Relaxed structures: Ca2Ni3CuGa4

One point defect at a time was put into Ca2Ni3CuGa4: Ni-on-Ga antisite (site 3 of 3); Cu-on-Ga antisite (site 3 of 3). The perfect cell has 30 atoms. Its lattice was held, and the atoms relaxed.

A neutral Ni-on-Ga antisite (site 3 of 3) in Ca2Ni3CuGa4 (P-4m2), 30-atom cell, relaxed in r2SCAN:
30
Lattice="4.1887 -4.1887 0 4.1887 8.3773 0 0 0 9.5183" pbc="T T T"
Ga 2.073 -0.021 1.177
Ga 2.116 4.209 1.177
Ga 6.283 4.189 1.195
Ca 4.19 -2.083 2.291
Ca 4.188 2.083 2.291
Ca 4.189 6.283 2.443
Ni 2.111 0.019 3.557
Ni 6.266 -0.019 3.557
Ni 6.283 4.189 3.585
Ga 4.206 -4.079 4.767
Ga 2.202 -2.077 4.758
Ga 4.189 0 4.8
Ga 2.094 2.094 4.801
Ga 6.175 2.077 4.758
Ga 4.172 4.079 4.767
Ni 4.189 6.283 5.725
Ni 4.228 -2.053 6.108
Ni 4.15 2.053 6.108
Ca 2.064 -0.038 7.224
Ca 2.124 4.227 7.224
Ca 6.283 4.189 7.163
Ni 4.189 6.283 7.964
Ga 4.099 -2.195 8.494
Ga 4.278 2.195 8.494
Ni 4.189 0 9.514
Cu 2.094 2.094 9.516
Cu 6.547 2.104 9.47
Ni 4.21 4.446 9.466
Cu 6.019 6.273 9.47
Ni 4.168 8.12 9.466

A neutral Ni-on-Ga antisite (site 3 of 3) in Ca2Ni3CuGa4 (P-4m2), 30-atom cell, relaxed in PBEsol:
30
Lattice="4.1204 -4.1204 0 4.1204 8.2408 0 0 0 9.6624" pbc="T T T"
Ni 4.12 0 0.004
Cu 2.06 2.06 0.004
Ga 2.032 -0.024 1.207
Ga 2.088 4.145 1.207
Ga 6.181 4.12 1.236
Ca 4.123 -2.047 2.333
Ca 4.118 2.047 2.333
Ca 4.12 6.181 2.486
Ni 2.082 0.025 3.578
Ni 6.159 -0.025 3.578
Ni 6.181 4.12 3.617
Ga 4.142 -4.019 4.832
Ga 2.16 -2.038 4.827
Ga 6.081 2.038 4.827
Ga 4.099 4.019 4.832
Ga 4.12 0 4.873
Ga 2.06 2.06 4.876
Ni 4.12 6.181 5.852
Ni 4.156 -2.022 6.22
Ni 4.085 2.022 6.22
Ca 2.028 -0.039 7.332
Ca 6.181 4.12 7.259
Ca 2.092 4.159 7.332
Ni 4.12 6.181 8.085
Ga 4.034 -2.152 8.603
Ga 4.206 2.152 8.603
Cu 6.435 2.075 9.614
Ni 4.145 4.363 9.608
Cu 5.926 6.166 9.614
Ni 4.096 7.999 9.608

A neutral Ni-on-Ga antisite (site 3 of 3) in Ca2Ni3CuGa4 (P-4m2), 30-atom cell, relaxed in r2SCAN+rVV10:
30
Lattice="4.1708 -4.1708 0 4.1708 8.3416 0 0 0 9.4865" pbc="T T T"
Ga 2.064 -0.02 1.174
Ga 2.107 4.191 1.174
Ga 6.256 4.171 1.194
Ca 4.172 -2.074 2.284
Ca 4.17 2.074 2.284
Ca 4.171 6.256 2.436
Ni 2.102 0.019 3.541
Ni 6.24 -0.019 3.541
Ni 6.256 4.171 3.572
Ga 2.195 -2.068 4.744
Ga 6.147 2.068 4.744
Ga 4.188 -4.059 4.752
Ga 4.171 0 4.783
Ga 2.085 2.085 4.784
Ga 4.153 4.059 4.752
Ni 4.171 6.256 5.704
Ni 4.212 -2.041 6.094
Ni 4.13 2.041 6.094
Ca 6.256 4.171 7.137
Ca 2.056 -0.038 7.199
Ca 2.115 4.208 7.199
Ni 4.171 6.256 7.934
Ga 4.08 -2.187 8.466
Ga 4.262 2.187 8.466
Cu 6.518 2.095 9.439
Ni 4.192 4.427 9.434
Cu 5.994 6.247 9.439
Ni 4.15 8.085 9.434
Ni 4.171 0 9.479
Cu 2.085 2.085 9.481

A neutral Cu-on-Ga antisite (site 3 of 3) in Ca2Ni3CuGa4 (P-4m2), 30-atom cell, relaxed in r2SCAN:
30
Lattice="4.1887 -4.1887 0 4.1887 8.3773 0 0 0 9.5183" pbc="T T T"
Ga 2.082 -0.023 1.169
Ga 2.106 4.211 1.169
Ga 6.283 4.189 1.232
Ca 4.2 -2.08 2.286
Ca 4.177 2.08 2.286
Ca 4.189 6.283 2.462
Ni 2.118 0.025 3.542
Ni 6.26 -0.025 3.542
Ni 6.283 4.189 3.615
Ga 4.222 -4.055 4.76
Ga 2.226 -2.06 4.755
Ga 4.189 0 4.79
Ga 2.094 2.094 4.791
Ga 6.151 2.06 4.755
Ga 4.155 4.055 4.76
Ni 4.189 6.283 5.633
Ni 4.235 -2.045 6.12
Ni 4.143 2.045 6.12
Ca 6.283 4.189 7.137
Ca 2.081 -0.018 7.221
Ca 2.108 4.207 7.221
Cu 4.189 6.283 7.943
Ga 4.091 -2.193 8.497
Ga 4.286 2.193 8.497
Ni 4.189 0 9.509
Cu 2.094 2.094 9.509
Cu 6.548 2.12 9.498
Ni 4.217 4.413 9.506
Cu 6.018 6.257 9.498
Ni 4.161 8.153 9.506

A neutral Cu-on-Ga antisite (site 3 of 3) in Ca2Ni3CuGa4 (P-4m2), 30-atom cell, relaxed in PBEsol:
30
Lattice="4.1204 -4.1204 0 4.1204 8.2408 0 0 0 9.6624" pbc="T T T"
Ga 2.039 -0.027 1.195
Ga 2.082 4.147 1.195
Ga 6.181 4.12 1.283
Ca 4.133 -2.043 2.327
Ca 4.108 2.043 2.327
Ca 4.12 6.181 2.508
Ni 2.093 0.035 3.559
Ni 6.148 -0.035 3.559
Ni 6.181 4.12 3.657
Ga 4.165 -3.993 4.827
Ga 2.186 -2.015 4.824
Ga 6.055 2.015 4.824
Ga 4.076 3.993 4.827
Ga 4.12 0 4.869
Ga 2.06 2.06 4.871
Ni 4.12 6.181 5.759
Ni 4.164 -2.014 6.235
Ni 4.077 2.014 6.235
Ca 6.181 4.12 7.22
Ca 2.049 -0.015 7.33
Ca 2.072 4.136 7.33
Cu 4.12 6.181 8.06
Ga 4.025 -2.156 8.609
Ga 4.216 2.156 8.609
Cu 6.436 2.092 9.639
Ni 4.158 4.341 9.645
Cu 5.925 6.149 9.639
Ni 4.083 8.02 9.645
Ni 4.12 0 9.659
Cu 2.06 2.06 9.659

A neutral Cu-on-Ga antisite (site 3 of 3) in Ca2Ni3CuGa4 (P-4m2), 30-atom cell, relaxed in r2SCAN+rVV10:
30
Lattice="4.1708 -4.1708 0 4.1708 8.3416 0 0 0 9.4865" pbc="T T T"
Ga 2.073 -0.022 1.166
Ga 2.098 4.193 1.166
Ga 6.256 4.171 1.23
Ca 4.182 -2.071 2.279
Ca 4.159 2.071 2.279
Ca 4.171 6.256 2.456
Ni 2.107 0.023 3.527
Ni 6.235 -0.023 3.527
Ni 6.256 4.171 3.602
Ga 4.204 -4.035 4.747
Ga 2.219 -2.052 4.741
Ga 6.122 2.052 4.741
Ga 4.137 4.035 4.747
Ga 4.171 0 4.772
Ga 2.085 2.085 4.774
Ni 4.171 6.256 5.613
Ni 4.22 -2.033 6.107
Ni 4.122 2.033 6.107
Ca 6.256 4.171 7.113
Ca 2.071 -0.019 7.196
Ca 2.099 4.19 7.196
Cu 4.171 6.256 7.911
Ga 4.072 -2.187 8.47
Ga 4.27 2.187 8.47
Ni 4.171 0 9.474
Cu 2.085 2.085 9.474
Cu 6.52 2.11 9.465
Ni 4.198 4.397 9.473
Cu 5.992 6.232 9.465
Ni 4.144 8.115 9.473
